Crystal record: Zr3Mo4Mn6B (P63/mmc)

The starting structure is that of Zr9Mo4B (P63/mmc), with the Zr on one of its sites replaced by Mn.

Method
VASP relaxed the atoms and the lattice in PBE, with PBE PAW potentials (B, Mn_pv, Zr_sv, Mo_pv), a 520 eV cutoff, Gaussian smearing of 0.1 eV and 4×4×4 k-points along the computed cell's own vectors. The spins are collinear and spin–orbit coupling is left out, so no moment has an orbital part. An atom's moment is the part within a sphere round it, so the atoms' moments needn't add up to the cell's. In a test, such moments on V to Ni lay typically 0.2 to 0.4 μB from measured ordered moments. In a test, a search of spin orders like the one below ended with antiparallel spins for three in four known antiferromagnets, and with parallel ones for seven in eight ferromagnets.

Computing times, on virtual CPUs of a shared server
Method | k-points | Work | Runs | Total CPU time
PBE (VASP) | 4×4×4 | 1 cell of 28 atoms, relaxed | 5 | 7.8 h
A total includes any relaxation, mostly from another method's geometry, and further runs for band edges, spin states, other properties or references, whose cells and meshes can differ.

The PBE formation energy is against the pure elements, each relaxed by the same method, and has no fitted corrections. In a test on known compounds, such values lay typically 0.05 eV per atom from measured enthalpies, and over 0.18 in one case of ten.

Results
Net spin moment of the 28-atom cell: PBE gives 26.20 μB
Formation energy: PBE gives 0.168 eV/atom
Volume: PBE gives 15.63 Å³ per atom

In PBE the state given has antiparallel spins that don't cancel, and no gap or one of under 0.1 eV. Its spins started with sizes of 4 μB on Mn. The crystal was first relaxed from a start with parallel spins, and two other patterns of signs were then tried at that geometry. The first state is the one given. The nearest other had antiparallel spins that don't cancel, with a net moment of 22.33 μB for this cell, and lay 24 meV per atom of Mn above it. An order that wasn't tried may lie lower. The relaxation kept the symmetry of the atoms and their starting spins. Any distortions of under 0.02 Å were then averaged out.

As the formation energy is positive, the crystal is unstable against its elements in this method.

Structure
The crystal is hexagonal (P63/mmc). Its 28-atom cell in fractional coordinates:
a, b, c = 8.088, 8.088, 7.727 Å; α, β, γ = 90°, 90°, 120°
B 0.6667 0.3333 0.75
B 0.3333 0.6667 0.25
Mn 0.7918 0.5837 0.9401
Mn 0.4163 0.2082 0.9401
Mn 0.7918 0.2082 0.9401
Mn 0.2082 0.4163 0.0599
Mn 0.5837 0.7918 0.0599
Mn 0.2082 0.7918 0.0599
Mn 0.2082 0.4163 0.4401
Mn 0.5837 0.7918 0.4401
Mn 0.2082 0.7918 0.4401
Mn 0.7918 0.5837 0.5599
Mn 0.4163 0.2082 0.5599
Mn 0.7918 0.2082 0.5599
Zr 0.4764 0.9528 0.75
Zr 0.0472 0.5236 0.75
Zr 0.4764 0.5236 0.75
Zr 0.5236 0.0472 0.25
Zr 0.9528 0.4764 0.25
Zr 0.5236 0.4764 0.25
Mo 0.1128 0.2256 0.75
Mo 0.7744 0.8872 0.75
Mo 0.1128 0.8872 0.75
Mo 0.8872 0.7744 0.25
Mo 0.2256 0.1128 0.25
Mo 0.8872 0.1128 0.25
Mo 0 0 0
Mo 0 0 0.5

Spin moments in μB, in the same order of atoms:
PBE: −0.17 −0.17 2.65 2.65 2.65 2.65 2.65 2.65 2.65 2.65 2.65 2.65 2.65 2.65 −0.38 −0.38 −0.38 −0.38 −0.38 −0.38 −0.37 −0.37 −0.37 −0.37 −0.37 −0.37 −0.13 −0.13